Relaxed structures: Rb2ScInBr6

One point defect at a time was put into Rb2ScInBr6: Rb vacancy; In interstitial. The perfect cell has 30 atoms. Its lattice was held, and the atoms relaxed.

Rb2ScInBr6 (R-3), relaxed in HSE06:
{"group": "R-3", "cell": {"a": 8.301, "c": 19.093}, "sites": [["Br", "18f", 0.0467, 0.6076, 0.747], ["In", "3b", 0, 0, 0.5], ["Rb", "6c", 0, 0, 0.2344], ["Sc", "3a", 0, 0, 0]]}

Rb2ScInBr6 (R-3), relaxed in PBEsol:
{"group": "R-3", "cell": {"a": 8.161, "c": 18.423}, "sites": [["Br", "18f", 0.0432, 0.6046, 0.749], ["In", "3b", 0, 0, 0.5], ["Rb", "6c", 0, 0, 0.2389], ["Sc", "3a", 0, 0, 0]]}

Rb2ScInBr6 (R-3), relaxed in r2SCAN:
{"group": "R-3", "cell": {"a": 8.277, "c": 18.62}, "sites": [["Br", "18f", 0.0447, 0.6054, 0.7487], ["In", "3b", 0, 0, 0.5], ["Rb", "6c", 0, 0, 0.2408], ["Sc", "3a", 0, 0, 0]]}

Rb2ScInBr6 (R-3), relaxed in r2SCAN+rVV10:
{"group": "R-3", "cell": {"a": 8.236, "c": 17.963}, "sites": [["Br", "18f", 0.045, 0.6087, 0.7509], ["In", "3b", 0, 0, 0.5], ["Rb", "6c", 0, 0, 0.2485], ["Sc", "3a", 0, 0, 0]]}

A neutral Rb vacancy in Rb2ScInBr6 (R-3), 30-atom cell, spin-polarized, relaxed in HSE06:
29
Lattice="4.1505 7.1889 0 -8.3011 0 0 0 0 19.0932" pbc="T T T"
Br -0.711 2.142 1.31
Br 2.651 5.502 1.31
Br -1.94 6.734 1.31
Rb -4.151 2.396 2.242
In 0 4.793 3.175
Br -3.654 0.262 5.174
Br -6.247 3.034 5.174
Br -2.55 3.893 5.174
Sc -4.151 2.396 6.525
Rb 0 4.793 7.903
Br -5.755 0.849 8.241
Br -2.009 1.781 8.241
Br -4.688 4.559 8.241
In 0 0 9.366
Br 0.556 2.625 10.979
Br -2.155 5.395 10.979
Br 1.6 6.358 10.979
Rb -4.151 2.396 11.266
Sc 0 4.793 12.555
Br -1.543 3.23 13.992
Br 2.125 4.237 13.992
Br -0.581 6.91 13.992
Rb 0 0 14.499
In -4.151 2.396 15.963
Br -2.109 0.394 17.371
Br -6.905 1.629 17.371
Br -3.437 5.165 17.371
Rb 0 4.793 17.693
Sc 0 0 18.998

A neutral Rb vacancy in Rb2ScInBr6 (R-3), 30-atom cell, spin-polarized, relaxed in PBEsol:
29
Lattice="4.0803 7.0673 0 -8.1606 0 0 0 0 18.4232" pbc="T T T"
Br -0.671 2.144 1.292
Br 2.56 5.414 1.292
Br -1.888 6.577 1.292
Rb -4.08 2.356 2.072
In 0 4.712 3.089
Br -3.527 0.24 4.914
Br -6.189 2.934 4.914
Br -2.525 3.892 4.914
Sc -4.08 2.356 6.264
Rb 0 4.712 7.548
Br -5.594 0.81 7.967
Br -1.985 1.818 7.967
Br -4.663 4.439 7.967
In 0 0 9.067
Br 0.562 2.564 10.621
Br -2.14 5.299 10.621
Br 1.579 6.272 10.621
Rb -4.08 2.356 10.883
Sc 0 4.712 12.17
Br -1.53 3.162 13.603
Br 2.107 4.162 13.603
Br -0.577 6.811 13.603
Rb 0 0 13.92
In -4.08 2.356 15.398
Br -2.086 0.41 16.722
Br -6.762 1.602 16.722
Br -3.392 5.055 16.722
Rb 0 4.712 17.051
Sc 0 0 18.343

A neutral Rb vacancy in Rb2ScInBr6 (R-3), 30-atom cell, spin-polarized, relaxed in r2SCAN:
29
Lattice="4.1384 7.1679 0 -8.2768 0 0 0 0 18.6195" pbc="T T T"
Br -0.683 2.155 1.317
Br 2.614 5.498 1.317
Br -1.93 6.682 1.317
Rb -4.138 2.389 2.053
In 0 4.779 3.102
Br -3.581 0.26 4.977
Br -6.261 2.971 4.977
Br -2.573 3.937 4.977
Sc -4.138 2.389 6.325
Rb 0 4.779 7.638
Br -5.708 0.823 8.041
Br -1.997 1.813 8.041
Br -4.71 4.532 8.041
In 0 0 9.139
Br 0.566 2.598 10.743
Br -2.172 5.379 10.743
Br 1.606 6.359 10.743
Rb -4.138 2.389 11.018
Sc 0 4.779 12.3
Br -1.534 3.215 13.746
Br 2.121 4.232 13.746
Br -0.587 6.889 13.746
Rb 0 0 14.045
In -4.138 2.389 15.591
Br -2.108 0.412 16.918
Br -6.866 1.62 16.918
Br -3.441 5.136 16.918
Rb 0 4.779 17.172
Sc 0 0 18.545

A neutral Rb vacancy in Rb2ScInBr6 (R-3), 30-atom cell, spin-polarized, relaxed in r2SCAN+rVV10:
29
Lattice="4.1182 7.1329 0 -8.2363 0 0 0 0 17.9625" pbc="T T T"
Br -0.688 2.151 1.347
Br 2.599 5.461 1.347
Br -1.911 6.653 1.347
Rb -4.118 2.378 1.818
In 0 4.755 3.041
Br -3.4 0.295 4.721
Br -6.28 2.797 4.721
Br -2.674 4.041 4.721
Sc -4.118 2.378 6.055
Rb 0 4.755 7.287
Br -5.616 0.767 7.763
Br -1.974 1.886 7.763
Br -4.764 4.48 7.763
In 0 0 8.754
Br 0.601 2.576 10.368
Br -2.188 5.324 10.368
Br 1.587 6.366 10.368
Rb -4.118 2.378 10.697
Sc 0 4.755 11.885
Br -1.5 3.173 13.34
Br 2.12 4.247 13.34
Br -0.62 6.845 13.34
Rb 0 0 13.458
In -4.118 2.378 15.063
Br -2.106 0.396 16.319
Br -6.841 1.626 16.319
Br -3.408 5.111 16.319
Rb 0 4.755 16.557
Sc 0 0 17.936

A neutral In interstitial in Rb2ScInBr6 (R-3), 30-atom cell, spin-polarized, relaxed in HSE06:
31
Lattice="4.1505 7.1889 0 -8.3011 0 0 0 0 19.0932" pbc="T T T"
Br 2.676 5.179 0.86
Br -2.038 6.237 1.3
Rb -4.172 1.893 1.386
Br -0.721 1.555 1.912
In 0.148 4.265 3.125
Rb -4.437 6.006 3.94
Br -5.673 2.678 4.427
Br -2.097 3.876 5.141
Br -3.194 0.174 5.505
Sc -3.976 2.495 6.499
In -0.087 0.728 6.977
Br -4.986 4.765 7.395
Br -5.538 1.226 8.201
Rb -0.07 5.222 8.232
Br -2.212 2.545 8.48
In -0.156 0.246 10.044
Br 0.677 3.067 11.178
Br 1.166 6.683 11.18
Rb -4.282 2.607 11.367
Br -2.274 5.337 11.413
Sc -0.074 5.004 12.793
Rb 0.029 0.186 14.016
Br 2.154 4.565 14.223
Br -0.656 7.109 14.338
Br -1.396 3.309 14.386
In -4.173 2.682 15.968
Br -3.384 5.606 16.976
Rb 0.091 5.051 17.22
Br -2.121 0.801 17.644
Br -6.778 1.911 17.986
Sc -4.113 7.151 18.958

A neutral In interstitial in Rb2ScInBr6 (R-3), 30-atom cell, spin-polarized, relaxed in PBEsol:
31
Lattice="4.0803 7.0673 0 -8.1606 0 0 0 0 18.4232" pbc="T T T"
Br 2.622 5.004 0.849
Rb -4.06 1.802 1.333
Br -1.95 6.048 1.292
Br -0.68 1.494 1.971
In 0.206 4.234 2.919
Rb -4.313 5.797 3.829
Br -5.599 2.619 4.278
Br -1.95 3.821 5.055
Br -3.033 0.211 5.336
In -0.261 1.215 6.349
Sc -3.929 2.517 6.34
Br -4.843 4.838 7.179
Br -5.529 1.248 7.955
Rb -0.062 5.18 7.978
Br -2.164 2.466 8.309
In -0.099 0.143 9.343
Br 0.616 2.828 10.827
Br -2.223 5.325 10.846
Br 1.367 6.497 10.807
Rb -4.18 2.5 11.199
Sc -0.089 4.88 12.334
Rb -0.051 0.191 13.466
Br -1.545 3.252 13.841
Br 2.075 4.409 13.816
Br -0.67 7.021 13.809
In -4.171 2.621 15.502
Br -3.326 5.505 16.318
Rb 0.038 4.956 16.638
Br -2.11 0.766 17.017
Br -6.666 1.901 17.383
Sc -4.044 7.006 18.315

A neutral In interstitial in Rb2ScInBr6 (R-3), 30-atom cell, spin-polarized, relaxed in r2SCAN:
31
Lattice="4.1384 7.1679 0 -8.2768 0 0 0 0 18.6195" pbc="T T T"
Br 2.677 5.125 0.802
Br -2.008 6.203 1.304
Rb -4.118 1.868 1.38
Br -0.699 1.546 1.916
In 0.16 4.285 3.034
Rb -4.461 5.931 3.868
Br -5.725 2.653 4.334
Br -2.091 3.828 4.986
Br -3.206 0.145 5.313
Sc -3.981 2.465 6.369
In -0.096 0.773 6.79
Br -4.944 4.766 7.278
Rb -0.092 5.159 7.963
Br -5.536 1.189 8.057
Br -2.202 2.482 8.326
In -0.14 0.232 9.807
Br 1.208 6.665 10.832
Br 0.694 3.029 10.876
Br -2.25 5.342 10.995
Rb -4.245 2.596 11.238
Sc -0.08 5.015 12.436
Rb -0.006 0.262 13.714
Br 2.14 4.571 13.906
Br -1.475 3.339 14.001
Br -0.667 7.158 13.951
In -4.187 2.712 15.611
Br -3.318 5.597 16.51
Rb 0.089 5.054 16.818
Br -2.086 0.794 17.137
Br -6.754 1.922 17.516
Sc -4.086 7.129 18.483

A neutral In interstitial in Rb2ScInBr6 (R-3), 30-atom cell, spin-polarized, relaxed in r2SCAN+rVV10:
31
Lattice="4.1182 7.1329 0 -8.2363 0 0 0 0 17.9625" pbc="T T T"
Br 2.703 5.032 0.747
Br -1.974 6.21 1.312
Rb -4.053 1.849 1.392
Br -0.691 1.532 1.892
In 0.174 4.339 2.889
Rb -4.469 5.876 3.773
Br -5.793 2.642 4.209
Br -2.116 3.776 4.745
Br -3.241 0.129 5.003
Sc -3.982 2.43 6.161
In -0.077 0.789 6.576
Br -4.91 4.724 7.121
Rb -0.1 5.078 7.571
Br -5.491 1.111 7.822
Br -2.179 2.441 8.065
In -0.132 0.219 9.55
Br 0.747 3.05 10.422
Br 1.167 6.667 10.362
Br -2.228 5.291 10.512
Rb -4.212 2.606 10.913
Sc -0.074 5.014 11.962
Rb -0.006 0.336 13.31
Br 2.143 4.611 13.438
Br -4.802 0.022 13.462
Br -1.47 3.335 13.504
In -4.182 2.72 15.092
Br -3.237 5.551 15.905
Rb 0.083 5.03 16.275
Br -2.08 0.743 16.476
Br -6.757 1.922 16.831
Sc -4.063 7.092 17.829
